Tetragonal AuIn3Bi3 from first principles

AuIn3Bi3 was modelled from CuIn3Bi3 (Fmm2; itself made from In by substitution) by replacing Cu by Au.

Method
The DFT code relaxed the cell in PBEsol, with the DFT code's soft PAW datasets, plane waves to 420 eV, Gaussian smearing of 0.1 eV. A copy was also relaxed with the machine-learned potential PET-OMAD-S and r2SCAN.

Computing times, on virtual CPUs of a shared AMD EPYC server
Method | k-points | One run
PBEsol | 10×10×10 | 1.9 min on 1 CPU
r2SCAN | 10×10×10 | 85 s on 2 CPUs
HSE06 | 8×8×8 | 1.7 min on 12 CPUs
HSEsol | 8×8×8 | 1.9 min on 12 CPUs
PET-OMAD-S | n/a | under 1 s on 1 CPU
One run is the wall time to compute the 7-atom cell from scratch, at fixed geometry with those k-points, plus any analysis of its bands, orbitals and charges, which differs between methods.

A machine-learned potential finds that this structure, once disturbed, distorts and gains at least 39 meV per atom. The density of states is a broadened average over interpolated bands, and can be 20% or more from the value at the Fermi level itself.

Structure
The crystal is tetragonal (I4mm). Its primitive cell in POSCAR format:
AuIn3Bi3
1.0
2.3813 2.3813 0
-2.3813 2.3813 0
2.3813 0 16.2346
Au In Bi
1 3 3
Direct
0.8667 0.1333 0.2666
0.9898 0.0102 0.0205
0.5628 0.4372 0.8743
0.4186 0.5814 0.1627
0.1355 0.8645 0.729
0.7215 0.2785 0.5569
0.305 0.695 0.3899

Properties
Method | Formation energy (eV/atom) | Volume per atom (Å³) | Density of states at E_F (states/eV per atom)
PBEsol | 0.019 | 26.30 | 0.46
PET-OMAD-S | 0.010 | 26.21 | n/a
r2SCAN | 0.083 | 27.32 | 0.43

It has no band gap in PBEsol, and the states at the Fermi level are mainly Bi p and In p. It has none in HSE06 or HSEsol either. With 14×14×14 k-points in place of 10×10×10, PBEsol gives a density of states at E_F of 0.42 states/eV per atom.

Stability
At 0 K, PET-OMAD-S finds it unstable, with imaginary vibration at the zone centre (down to 28i cm⁻¹).